Relaxed structures: LuVO4

In LuVO4, every V atom was replaced by P, As, Nb or Ta. Each began in the structure of LuVO4, and the atoms and the lattice relaxed within its symmetry.

LuPO4 (I41/a), relaxed in HSE06 (VASP):
{"group": "I4_1/a", "origin": 2, "cell": {"a": 4.772, "c": 11.05}, "sites": [["Lu", "4a", 0, 0.25, 0.125], ["O", "16f", 0.1274, 0.4923, 0.699], ["P", "4b", 0, 0.25, 0.625]]}

LuPO4 (I41/a), relaxed in PBEsol (VASP):
{"group": "I4_1/a", "origin": 2, "cell": {"a": 4.762, "c": 10.957}, "sites": [["Lu", "4a", 0, 0.25, 0.125], ["O", "16f", 0.1308, 0.0056, 0.7002], ["P", "4b", 0, 0.25, 0.625]]}

LuAsO4 (I41/a), relaxed in HSE06 (VASP):
{"group": "I4_1/a", "origin": 2, "cell": {"a": 4.955, "c": 11.081}, "sites": [["As", "4b", 0, 0.25, 0.625], ["Lu", "4a", 0, 0.25, 0.125], ["O", "16f", 0.1505, 0.4975, 0.2958]]}

LuAsO4 (I41/a), relaxed in PBEsol (VASP):
{"group": "I4_1/a", "origin": 2, "cell": {"a": 4.946, "c": 10.998}, "sites": [["As", "4b", 0, 0.25, 0.625], ["Lu", "4a", 0, 0.25, 0.125], ["O", "16f", 0.1554, 0.4954, 0.2942]]}

LuAsO4 (I41/a), relaxed in r2SCAN (VASP):
{"group": "I4_1/a", "origin": 2, "cell": {"a": 4.951, "c": 11.045}, "sites": [["As", "4b", 0, 0.25, 0.625], ["Lu", "4a", 0, 0.25, 0.125], ["O", "16f", 0.1518, 0.4965, 0.2953]]}

LuNbO4 (I41/a), relaxed in HSE06 (VASP):
{"group": "I4_1/a", "origin": 2, "cell": {"a": 5.145, "c": 10.869}, "sites": [["Lu", "4a", 0, 0.25, 0.125], ["Nb", "4b", 0, 0.25, 0.625], ["O", "16f", 0.179, 0.4985, 0.2854]]}

LuNbO4 (I41/a), relaxed in r2SCAN (VASP):
{"group": "I4_1/a", "origin": 2, "cell": {"a": 5.143, "c": 10.831}, "sites": [["Lu", "4a", 0, 0.25, 0.125], ["Nb", "4b", 0, 0.25, 0.625], ["O", "16f", 0.1821, 0.4979, 0.2844]]}

LuTaO4 (I41/a), unstable to distortion according to a learned potential, relaxed in HSE06 (VASP):
{"group": "I4_1/a", "origin": 2, "cell": {"a": 5.153, "c": 10.84}, "sites": [["Lu", "4a", 0, 0.25, 0.125], ["O", "16f", 0.1829, 0.0001, 0.7163], ["Ta", "4b", 0, 0.25, 0.625]]}

LuAsO4 (I41/a), held on the lattice of LuVO4, relaxed in HSE06 (VASP):
{"group": "I4_1/a", "origin": 2, "cell": {"a": 4.982, "c": 11.074}, "sites": [["As", "4b", 0, 0.25, 0.625], ["Lu", "4a", 0, 0.25, 0.125], ["O", "16f", 0.1497, 0.4978, 0.2959]]}

LuAsO4 (I41/a), held on the lattice of LuVO4, relaxed in PBEsol (VASP):
{"group": "I4_1/a", "origin": 2, "cell": {"a": 4.963, "c": 10.953}, "sites": [["As", "4b", 0, 0.25, 0.625], ["Lu", "4a", 0, 0.25, 0.125], ["O", "16f", 0.155, 0.4956, 0.2941]]}

LuAsO4 (I41/a), held on the lattice of LuVO4, relaxed in r2SCAN (VASP):
{"group": "I4_1/a", "origin": 2, "cell": {"a": 4.983, "c": 11.006}, "sites": [["As", "4b", 0, 0.25, 0.625], ["Lu", "4a", 0, 0.25, 0.125], ["O", "16f", 0.1509, 0.4968, 0.2954]]}
